Computed properties of C4H4N4S (P21/c)

This crystal was modelled from C4H4N4O (P21/c) by replacing O by S.

The DFT code relaxed the cell in r2SCAN+D3(BJ), with the DFT code's soft PAW datasets, plane waves to 500 eV, Gaussian smearing of 0.02 eV. A copy was also relaxed with the hybrid HSE06+D3(BJ) and rVV10.

Computing times, on virtual CPUs of a shared AMD EPYC server
Method | k-points | One run
r2SCAN+D3(BJ) | 4×3×2 | 54 s on 2 CPUs
rVV10 | 4×3×2 | 44 s on 2 CPUs
r2SCAN+D3(BJ)-ATM | 4×3×2 | 41 s on 2 CPUs
DD-r2SCANH | 2×1×1 | 48 s on 2 CPUs
HSE06+D3(BJ) | 3×2×2 | 2.1 min on 2 CPUs
One run is the wall time to compute the 52-atom cell from scratch, at fixed geometry with those k-points, plus any analysis of its bands, orbitals and charges, which differs between methods. One run of DD-r2SCANH leaves out the run for its permittivity. Semilocal runs correct the energies, forces and stresses of HSE06+D3(BJ) for a coarse k-mesh, and a single run's time leaves them out.

The cell's proportions changed by 22% as it relaxed. The formation energy's elemental references include diamond-cubic C and the S8 molecule. HSE06+D3(BJ): In tests on layered crystals, this functional made a layer's own lattice about 1% too small, and put the layers about 3% too close. The HSE06+D3(BJ) k-mesh is coarse, which can put its gap about 0.05 eV off.

Monoclinic, P21/c (No. 14), with a = 6.952 Å, b = 9.112 Å, c = 10.506 Å, β = 114.5°
H 4e (0.289, 0.751, 0.1229), 4e (0.299, 0.589, 0.0320), 4e (0.333, 0.387, 0.3279), 4e (0.117, 0.262, 0.2869)
C 4e (0.628, 0.214, 0.0438), 4e (0.376, 0.694, 0.0707), 4e (0.200, 0.312, 0.1228), 4e (0.260, 0.287, 0.2711)
N 4e (0.149, 0.344, 0.0071), 4e (0.631, 0.137, 0.1313), 4e (0.359, 0.029, 0.2961), 4e (0.408, 0.165, 0.3292)
S 4e (0.129, 0.989, 0.1762)

Method | Band gap (eV) | Formation energy (eV/atom) | Volume per atom (Å³) | Bulk modulus (GPa)
r2SCAN+D3(BJ) | 1.76 | 0.238 | 11.64 | n/a
HSE06+D3(BJ) | 2.81 | 0.266 | 11.93 | n/a
rVV10 | 1.46 | 0.194 | 11.62 | 16

In r2SCAN+D3(BJ) the gap is nearly direct; the valence edge is mainly S p; the conduction edge is mainly N p and S p. The hybrid DD-r2SCANH in a DFT program disagrees on the band gap, giving 4.33 eV.

At 0 K, r2SCAN+D3(BJ) finds no imaginary vibration at the zone centre. In r2SCAN+D3(BJ) it is unstable against its elements.